Relaxed structures: Ta5Mn4Ni

In Ta5Mn4Ni at 16 GPa, every Ni atom was replaced by Fe or Co. Each began in the structure of Ta5Mn4Ni, and the atoms and the lattice relaxed at 16 GPa within its symmetry.

Ta5Mn4Fe (P4/mmm), at 16 GPa, spin-polarized, relaxed in r2SCAN (VASP):
{"group": "P4/mmm", "cell": {"a": 2.994, "c": 14.924}, "sites": [["Fe", "1d", 0.5, 0.5, 0.5], ["Mn", "2h", 0.5, 0.5, 0.1003], ["Mn", "2h", 0.5, 0.5, 0.301], ["Ta", "1a", 0, 0, 0], ["Ta", "2g", 0, 0, 0.2], ["Ta", "2g", 0, 0, 0.3998]]}

Ta5Mn4Fe (P4/mmm), at 16 GPa, spin-polarized, relaxed in PBEsol (VASP):
{"group": "P4/mmm", "cell": {"a": 2.973, "c": 14.814}, "sites": [["Fe", "1d", 0.5, 0.5, 0.5], ["Mn", "2h", 0.5, 0.5, 0.1003], ["Mn", "2h", 0.5, 0.5, 0.3011], ["Ta", "1a", 0, 0, 0], ["Ta", "2g", 0, 0, 0.2001], ["Ta", "2g", 0, 0, 0.3999]]}

Ta5Mn4Co (P4/mmm), at 16 GPa, spin-polarized, relaxed in r2SCAN (VASP):
{"group": "P4/mmm", "cell": {"a": 2.995, "c": 14.968}, "sites": [["Co", "1d", 0.5, 0.5, 0.5], ["Mn", "2h", 0.5, 0.5, 0.0998], ["Mn", "2h", 0.5, 0.5, 0.3001], ["Ta", "1a", 0, 0, 0], ["Ta", "2g", 0, 0, 0.1994], ["Ta", "2g", 0, 0, 0.3983]]}

Ta5Mn4Co (P4/mmm), at 16 GPa, spin-polarized, relaxed in PBEsol (VASP):
{"group": "P4/mmm", "cell": {"a": 2.972, "c": 14.849}, "sites": [["Co", "1d", 0.5, 0.5, 0.5], ["Mn", "2h", 0.5, 0.5, 0.0999], ["Mn", "2h", 0.5, 0.5, 0.3004], ["Ta", "1a", 0, 0, 0], ["Ta", "2g", 0, 0, 0.1998], ["Ta", "2g", 0, 0, 0.399]]}
